Relaxed structures: MgNi3

The amount of Pd in MgNi3 was varied, by putting it in place of one Ni atom (12-fold site) in cells of 24 and 12 atoms. In each cell the atoms and the lattice relaxed.

MgNi3 (P-4m2), relaxed in HISS:
{"group": "P-4m2", "cell": {"a": 4.679, "c": 6.676}, "sites": [["Mg", "1a", 0, 0, 0], ["Mg", "2g", 0, 0.5, 0.7299], ["Ni", "1c", 0.5, 0.5, 0.5], ["Ni", "4j", 0, 0.2515, 0.3739], ["Ni", "4k", 0.2506, 0.5, 0.1256]]}

MgNi3 (P-4m2), relaxed in HSE06:
{"group": "P-4m2", "cell": {"a": 4.697, "c": 6.692}, "sites": [["Mg", "1a", 0, 0, 0], ["Mg", "2g", 0, 0.5, 0.7317], ["Ni", "1c", 0.5, 0.5, 0.5], ["Ni", "4j", 0, 0.2517, 0.3746], ["Ni", "4k", 0.251, 0.5, 0.1262]]}

Pd substituting for Ni (12-fold site) in MgNi3 (P-4m2), 5.56% Pd, relaxed in r2SCAN:
24
Lattice="4.7594 4.7042 -0.042 -4.7594 4.7042 0.042 -0.0596 -4.7042 6.6942" pbc="T T T"
Ni -2.317 3.508 0.813
Ni 2.365 3.518 0.844
Ni -2.317 5.9 0.813
Ni 2.365 5.891 0.844
Mg -0.005 2.356 1.771
Mg -0.005 7.053 1.771
Pd 1.172 0 2.501
Ni -1.154 4.704 2.478
Ni 1.173 4.704 2.514
Ni -1.302 0 2.575
Ni 2.405 2.426 3.343
Ni -2.355 2.278 3.385
Ni -0.129 -1.194 4.228
Ni -0.129 1.194 4.228
Ni -0.046 3.519 4.17
Ni -0.046 5.889 4.17
Mg 2.334 0 4.903
Mg -2.452 0 4.972
Ni -1.26 -2.397 5.848
Ni 1.147 -2.345 5.819
Ni 1.147 2.345 5.819
Ni -1.26 2.397 5.848
Mg -0.039 0 6.685
Mg -0.067 4.704 6.679

Pd substituting for Ni (12-fold site) in MgNi3 (P-4m2), 5.56% Pd, relaxed in PBEsol:
24
Lattice="4.7481 4.6951 -0.0396 -4.7481 4.6951 0.0396 -0.0562 -4.6951 6.6806" pbc="T T T"
Ni -2.315 3.5 0.816
Ni 2.359 3.511 0.845
Ni -2.315 5.89 0.816
Ni 2.359 5.879 0.845
Mg -0.005 2.351 1.766
Mg -0.005 7.039 1.766
Pd 1.171 0 2.499
Ni -1.153 4.695 2.48
Ni 1.172 4.695 2.511
Ni -1.293 0 2.568
Ni 2.394 2.412 3.335
Ni -2.355 2.283 3.375
Ni -0.122 -1.192 4.214
Ni -0.122 1.192 4.214
Ni -0.04 3.512 4.16
Ni -0.04 5.878 4.16
Mg 2.332 0 4.894
Mg -2.442 0 4.961
Ni -1.254 -2.393 5.834
Ni 1.148 -2.34 5.807
Ni 1.148 2.34 5.807
Ni -1.254 2.393 5.834
Mg -0.037 0 6.672
Mg -0.062 4.695 6.668

Pd substituting for Ni (12-fold site) in MgNi3 (P-4m2), 5.56% Pd, relaxed in HISS:
24
Lattice="4.7498 4.691 -0.0484 -4.7498 4.691 0.0484 -0.0684 -4.691 6.7113" pbc="T T T"
Ni -2.296 3.512 0.788
Ni 2.351 3.518 0.825
Ni -2.296 5.87 0.788
Ni 2.351 5.864 0.825
Mg -0.016 2.354 1.81
Mg -0.016 7.028 1.81
Pd 1.163 0 2.487
Ni -1.137 4.691 2.458
Ni 1.155 4.691 2.499
Ni -1.321 0 2.581
Ni 2.39 2.403 3.34
Ni -2.359 2.288 3.388
Ni -0.054 3.517 4.212
Ni -0.054 5.864 4.212
Ni -0.137 -1.185 4.254
Ni -0.137 1.185 4.254
Mg 2.326 0 4.889
Mg -2.455 0 4.959
Ni -1.247 -2.397 5.888
Ni 1.133 -2.329 5.852
Ni 1.133 2.329 5.852
Ni -1.247 2.397 5.888
Mg -0.045 0 6.694
Mg -0.072 4.691 6.695

Pd substituting for Ni (12-fold site) in MgNi3 (P-4m2), 5.56% Pd, relaxed in HSE06:
24
Lattice="4.7657 4.7069 -0.0451 -4.7657 4.7069 0.0451 -0.0638 -4.7069 6.7227" pbc="T T T"
Ni -2.314 3.521 0.8
Ni 2.366 3.528 0.833
Ni -2.314 5.893 0.8
Ni 2.366 5.886 0.833
Mg -0.01 2.359 1.803
Mg -0.01 7.054 1.803
Pd 1.168 0 2.503
Ni -1.149 4.707 2.47
Ni 1.166 4.707 2.509
Ni -1.311 0 2.58
Ni 2.406 2.413 3.35
Ni -2.36 2.294 3.395
Ni -0.051 3.528 4.205
Ni -0.051 5.886 4.205
Ni -0.137 -1.19 4.259
Ni -0.137 1.19 4.259
Mg 2.336 0 4.904
Mg -2.46 0 4.972
Ni -1.252 -2.407 5.891
Ni 1.141 -2.343 5.855
Ni 1.141 2.343 5.855
Ni -1.252 2.407 5.891
Mg -0.043 0 6.71
Mg -0.067 4.707 6.71

Pd substituting for Ni (12-fold site) in MgNi3 (P-4m2), 11.1% Pd, relaxed in r2SCAN:
12
Lattice="0 -4.6994 0 4.86 0 -0.0977 -0.1386 0 6.7268" pbc="T T T"
Ni 2.465 -3.512 0.767
Ni 2.465 -1.187 0.767
Mg 0.007 -2.35 1.781
Pd 1.157 0 2.527
Ni 3.572 0 2.458
Ni 2.62 -2.35 3.185
Ni 4.651 -3.516 4.172
Ni 4.651 -1.184 4.172
Mg 2.284 0 4.933
Ni 3.464 -2.35 5.801
Ni 1.062 -2.35 5.863
Mg 4.721 0 6.613

Pd substituting for Ni (12-fold site) in MgNi3 (P-4m2), 11.1% Pd, relaxed in PBEsol:
12
Lattice="0 -4.6927 0 4.8378 0 -0.0882 -0.1252 0 6.7088" pbc="T T T"
Ni 2.454 -3.504 0.771
Ni 2.454 -1.188 0.771
Mg 0 -2.346 1.777
Pd 1.159 0 2.517
Ni 3.561 0 2.458
Ni 2.561 -2.346 3.233
Ni 4.651 -3.509 4.157
Ni 4.651 -1.184 4.157
Mg 2.29 0 4.921
Ni 1.084 -2.346 5.835
Ni 3.471 -2.346 5.788
Mg -0.124 0 6.693

Pd substituting for Ni (12-fold site) in MgNi3 (P-4m2), 11.1% Pd, relaxed in HISS:
12
Lattice="0 -4.6701 0 4.8871 0 -0.099 -0.1408 0 6.7398" pbc="T T T"
Ni 2.484 -3.507 0.728
Ni 2.484 -1.164 0.728
Mg -0.015 -2.335 1.829
Ni 3.594 0 2.446
Pd 1.16 0 2.514
Ni 2.628 -2.335 3.173
Ni 4.673 -3.504 4.216
Ni 4.673 -1.166 4.216
Mg 2.3 0 4.916
Ni 3.502 -2.335 5.832
Ni 1.062 -2.335 5.894
Mg -0.139 0 6.723

Pd substituting for Ni (12-fold site) in MgNi3 (P-4m2), 11.1% Pd, relaxed in HSE06:
12
Lattice="0 -4.6959 0 4.8682 0 -0.0928 -0.1314 0 6.755" pbc="T T T"
Ni 2.476 -3.52 0.749
Ni 2.476 -1.176 0.749
Mg -0.015 -2.348 1.816
Pd 1.157 0 2.518
Ni 3.581 0 2.456
Ni 2.582 -2.348 3.246
Ni 4.668 -3.518 4.206
Ni 4.668 -1.178 4.206
Mg 2.301 0 4.932
Ni 3.507 -2.348 5.847
Ni 1.08 -2.348 5.891
Mg -0.127 0 6.737
